Relaxed structures: Ta3WC3

In Ta3WC3, every C atom was replaced by B, Si or Ge. Each began in the structure of Ta3WC3, and the atoms and the lattice relaxed within its symmetry.

Ta3WC3 (R3m), relaxed in PBEsol (VASP):
{"group": "R3m", "cell": {"a": 3.076, "c": 30.423}, "sites": [["C", "3a", 0, 0, 0.0024], ["C", "3a", 0, 0, 0.4973], ["C", "3a", 0, 0, 0.9172], ["Ta", "3a", 0, 0, 0.2052], ["Ta", "3a", 0, 0, 0.3762], ["Ta", "3a", 0, 0, 0.7901], ["W", "3a", 0, 0, 0.6266]]}

Ta3WB3 (R3m), relaxed in PBEsol (VASP):
{"group": "R3m", "cell": {"a": 3.2, "c": 30.077}, "sites": [["B", "3a", 0, 0, 0.081], ["B", "3a", 0, 0, 0.5029], ["B", "3a", 0, 0, 0.9992], ["Ta", "3a", 0, 0, 0.2105], ["Ta", "3a", 0, 0, 0.6247], ["Ta", "3a", 0, 0, 0.7918], ["W", "3a", 0, 0, 0.3748]]}

Ta3WSi3 (R3m), unstable to distortion according to a learned potential, relaxed in PBEsol (VASP):
{"group": "R3m", "cell": {"a": 3.458, "c": 33.758}, "sites": [["Si", "3a", 0, 0, 0.006], ["Si", "3a", 0, 0, 0.4914], ["Si", "3a", 0, 0, 0.9186], ["Ta", "3a", 0, 0, 0.2029], ["Ta", "3a", 0, 0, 0.3868], ["Ta", "3a", 0, 0, 0.7797], ["W", "3a", 0, 0, 0.6296]]}

Ta3WGe3 (R3m), unstable to distortion according to a learned potential, relaxed in PBEsol (VASP):
{"group": "R3m", "cell": {"a": 2.925, "c": 46.596}, "sites": [["Ge", "3a", 0, 0, 0.0813], ["Ge", "3a", 0, 0, 0.5098], ["Ge", "3a", 0, 0, 0.9923], ["Ta", "3a", 0, 0, 0.2245], ["Ta", "3a", 0, 0, 0.6115], ["Ta", "3a", 0, 0, 0.7954], ["W", "3a", 0, 0, 0.3703]]}

Ta3WB3 (R3m), held on the lattice of Ta3WC3, relaxed in r2SCAN (VASP):
{"group": "R3m", "cell": {"a": 3.091, "c": 30.597}, "sites": [["B", "3a", 0, 0, 0.0815], ["B", "3a", 0, 0, 0.503], ["B", "3a", 0, 0, 0.9986], ["Ta", "3a", 0, 0, 0.2115], ["Ta", "3a", 0, 0, 0.6238], ["Ta", "3a", 0, 0, 0.7923], ["W", "3a", 0, 0, 0.3744]]}

Ta3WB3 (R3m), held on the lattice of Ta3WC3, relaxed in PBEsol (VASP):
{"group": "R3m", "cell": {"a": 3.076, "c": 30.423}, "sites": [["B", "3a", 0, 0, 0.0816], ["B", "3a", 0, 0, 0.5031], ["B", "3a", 0, 0, 0.9984], ["Ta", "3a", 0, 0, 0.2118], ["Ta", "3a", 0, 0, 0.6234], ["Ta", "3a", 0, 0, 0.7924], ["W", "3a", 0, 0, 0.3742]]}
